Crystal record: W2PtS6 (P-3m1)

This crystal was built from Sn2PtSe6 (P-3m1; itself made from SnSe2 by substitution) by replacing Se by S, then replacing Sn by W.

How was it computed?
We optimised the atoms and lattice with plane-wave r2SCAN+rVV10 in our DFT code, keeping the symmetry. For comparison we relaxed it with rVV10 (our DFT code) and LDA (GPAW).

Computing times, on virtual CPUs of a shared AMD EPYC server
Method | k-points | One run
r2SCAN+rVV10 (our DFT code) | 9×9×2 | 32 s on 1 CPU
r2SCAN+rVV10 (VASP) | 9×9×2 | not given
rVV10 (our DFT code) | 9×9×2 | 19 s on 1 CPU
LDA (GPAW) | 9×9×2 | not given
r2SCAN+rVV10 (VASP, second run) | 9×9×2 | not given
HSE06 (our DFT code) | 5×5×1 | 31 s on 1 CPU
One run is the wall time to compute the 9-atom cell from scratch, at fixed geometry with those k-points, plus any analysis of its bands, orbitals and charges, which differs between methods.

A machine-learned potential finds that this structure, once disturbed, distorts and gains at least 92 meV per atom. The formation energy's elemental references include the S8 molecule. The density of states is a broadened average over interpolated bands, and can be 20% or more from the value at the Fermi level itself.

Where are the atoms?
The crystal is trigonal, P-3m1 (No. 164), with a = 3.349 Å, c = 17.225 Å. Its sites are S 2d (2/3, 1/3, 0.2467), 2d (1/3, 2/3, 0.0781), 2d (1/3, 2/3, 0.4181); W 2c (0, 0, 0.3323); Pt 1a (0, 0, 0).

What is known of its stability?
At 0 K, r2SCAN+rVV10 finds no imaginary vibration at the zone centre.

What does the calculation predict?
Property | r2SCAN+rVV10 | rVV10 | LDA
Formation energy (eV/atom) | −0.575 | −0.520 | −0.612
Volume per atom (Å³) | 18.59 | 19.12 | 17.16
Bulk modulus (GPa) | n/a | 51 | n/a
Density of states at E_F (states/eV per atom) | 0.24 | 0.28 | 0.24
Shear modulus (GPa) | n/a | 32 | n/a
Highest phonon at Γ (cm⁻¹) | 379 | 354 | n/a

It has no band gap in r2SCAN+rVV10, and the states at the Fermi level are mainly W d and S p.